Relaxed structures: CaMgRb2F6

One point defect at a time was put into CaMgRb2F6: F vacancy; Mg interstitial. The perfect cell has 30 atoms. Its lattice was held, and the atoms relaxed.

A neutral F vacancy in CaMgRb2F6 (Fm-3m), 30-atom cell, spin-polarized, relaxed in PBE (VASP):
{"group": "Fmm2", "cell": {"a": 8.614, "b": 25.841, "c": 8.614}, "sites": [["Ca", "4a", 0, 0, 0.6674], ["Ca", "8c", 0, 0.1668, 0.1672], ["F", "4a", 0, 0, 0.9292], ["F", "8c", 0, 0.0788, 0.1661], ["F", "8c", 0, 0.088, 0.6675], ["F", "8c", 0, 0.167, 0.4308], ["F", "8c", 0, 0.1672, 0.9031], ["F", "8c", 0, 0.2454, 0.6668], ["F", "8d", 0.2362, 0, 0.1668], ["F", "16e", 0.2362, 0.1669, 0.6669], ["Mg", "4a", 0, 0, 0.1618], ["Mg", "8c", 0, 0.1668, 0.6667], ["Rb", "8b", 0.25, 0.25, 0.417], ["Rb", "16e", 0.2476, 0.0846, 0.9167]]}

A neutral Mg interstitial in CaMgRb2F6 (Fm-3m), 30-atom cell, relaxed in PBE (VASP):
31
Lattice="-4.3069 -4.3069 0 4.3069 -4.3069 0 0 -4.3069 12.9206" pbc="T T T"
F -0.018 -6.377 0.017
F 2.019 -4.34 0.017
Ca -0.014 -0.038 0.07
Rb -2.295 -6.371 2.043
Rb 1.994 -6.353 1.966
F -0.101 -4.258 1.959
F -0.235 -8.43 2.213
F -2.559 -4.058 4.025
F -0.3 -1.8 4.025
F -0.444 -6.34 4.1
Ca -0.335 -4.024 4.144
F 1.981 -3.914 4.1
Mg -0.255 -8.411 4.175
Rb 1.65 -6.009 5.531
F -0.239 -8.426 6.192
Rb -2.187 -6.478 6.399
F 0.224 -4.583 7.056
Mg 3.17 -7.528 7.515
Ca 0.145 -8.81 8.566
F 0.238 -11.204 8.859
F 2.539 -8.904 8.859
F -2.007 -8.835 8.98
F 0.17 -6.659 8.98
Mg 0.408 -4.766 8.99
F 0.137 -4.496 10.844
F 0.123 -8.788 10.893
Rb -2.062 -6.603 10.874
Rb 2.278 -6.636 10.952
Mg -0.015 -8.65 12.877
F -2.047 -8.641 12.916
F -0.024 -6.619 12.916
